Relaxed structures: Ta2ZnSn

Biaxial strain was applied to Ta2ZnSn in the (001) plane. Positive strain is tensile. Indices refer to the conventional cell of the ordered crystal (Pmmm). On the tetragonal axes of the simpler crystal in which Zn and Sn aren't told apart, (001) is of the type {100}. The atoms and the rest of the lattice relaxed, so that the only stress is the imposed one.

Ta2ZnSn (Pmmm), -0.8% biaxial strain in the (001) plane, relaxed in PBE (VASP):
{"group": "Pmmm", "cell": {"a": 2.892, "b": 4.291, "c": 5.794}, "sites": [["Sn", "1c", 0, 0, 0.5], ["Ta", "2t", 0.5, 0.5, 0.2403], ["Zn", "1a", 0, 0, 0]]}

Ta2ZnSn (Pmmm), +0.8% biaxial strain in the (001) plane, relaxed in PBE (VASP):
{"group": "Pmmm", "cell": {"a": 2.939, "b": 4.36, "c": 5.741}, "sites": [["Sn", "1c", 0, 0, 0.5], ["Ta", "2t", 0.5, 0.5, 0.2419], ["Zn", "1a", 0, 0, 0]]}

Ta2ZnSn (Pmmm), +1.6% biaxial strain in the (001) plane, relaxed in PBE (VASP):
{"group": "Pmmm", "cell": {"a": 2.962, "b": 4.395, "c": 5.718}, "sites": [["Sn", "1c", 0, 0, 0.5], ["Ta", "2t", 0.5, 0.5, 0.2426], ["Zn", "1a", 0, 0, 0]]}

Ta2ZnSn (Pmmm), +1.6% biaxial strain in the (001) plane, other dimensions held, relaxed in PBE (VASP):
{"group": "Pmmm", "cell": {"a": 2.962, "b": 4.395, "c": 5.766}, "sites": [["Sn", "1c", 0, 0, 0.5], ["Ta", "2t", 0.5, 0.5, 0.2418], ["Zn", "1a", 0, 0, 0]]}
